Crystal record: MoNi (P21/m)

The starting structure is a calculated one, made by putting other elements into a structure from the Materials Project or the Crystallography Open Database and relaxing it with the learned potential PET-OMat.

Method
The geometry is from PBEsol (our DFT code, 420 eV cutoff) under symmetry constraints. Values from the hybrid HSE06 (our DFT code) follow a separate relaxation.

Computing times, on virtual CPUs of a shared AMD EPYC server
Method | k-points | One run
PBEsol (our DFT code) | 15×9×8 | 38 s on 1 CPU
mBEEF (VASP) | 15×9×8 | not given
r2SCAN (our DFT code) | 15×9×8 | 37 s on 1 CPU
HSE06 (our DFT code) | 12×7×7 | 40 s on 4 CPUs
PBEsol+DMFT (w2dynamics) | 14×8×8 | not given
One run is the wall time to compute the 4-atom cell from scratch, at fixed geometry with those k-points, plus any analysis of its bands, orbitals and charges, which differs between methods. DMFT's k-points and times are for primitive cells, which can have fewer atoms, and one run covers its bands and all the iterations of its loop.

The properties listed below are for a state with no moment on Ni. The plasma energy is the unscreened one, from the bands' slopes on the Fermi surface, which was sampled on a fine grid of its own, and not on the k-mesh. It is not the plasmon's energy, which is shifted by transitions between bands. Among metals that have been measured, Drude fits to optical data mostly come within 10% of such values for simple and noble metals. They are up to about 40% lower for transition metals and their compounds, and lower still for strongly correlated ones. The mean over directions is a root mean square. The resistivity is only the part that phonons cause in a perfect, ordered crystal, by the Boltzmann equation with harmonic phonons and no thermal expansion. In tests, half of 74 compounds measured 1.1 to 2 times r2SCAN's value, or 1.2 to 2.1 times PBEsol's, in part from their defects. A quarter measured more, carbides often several times as much, and a few about a third less than was computed. The mean over directions is the inverse of the mean conductivity, and is near a polycrystal's value. HSE06 tends to make a metal's bands too wide and its moments too large, so a GGA is often nearer to measurement.

Structure
data_MoNi
_symmetry_space_group_name_H-M 'P21/m'
_symmetry_Int_Tables_number 11
_cell_length_a 2.574
_cell_length_b 4.184
_cell_length_c 4.741
_cell_angle_alpha 90
_cell_angle_beta 95.44
_cell_angle_gamma 90
loop_
_atom_site_label
_atom_site_fract_x
_atom_site_fract_y
_atom_site_fract_z
Ni1 0.5079 0.75 0.1422
Mo1 0.0845 0.25 0.3334

Properties
Formation energy (eV/atom): PBEsol gives −0.053, HSE06 gives 0.109
Volume per atom (Å³): PBEsol gives 12.70, HSE06 gives 12.72
Resistivity from phonons at 300 K (mean over directions), in μΩ cm: PBEsol gives 18.8
Drude plasma energy (mean over directions), in eV: PBEsol gives 5.60

It has no band gap in PBEsol, and the states at the Fermi level are mainly Ni d and Mo d. It has none in HSE06 either. The force field EAM disagrees on the volume per atom, giving 13.92 Å³. Dynamical mean-field theory (PBEsol+DMFT in w2dynamics; U = 3.2 eV and J = 0.53 eV on Mo d; U = 8.5 eV and J = 0.93 eV on Ni d) describes the paramagnet at 600 K. Such results depend on U and J. The paramagnet is a Fermi liquid. It has a mass enhancement of 1.3 and no large unscreened d moment.

Stability
At 0 K, PBEsol finds no imaginary vibration in a supercell of 180 atoms.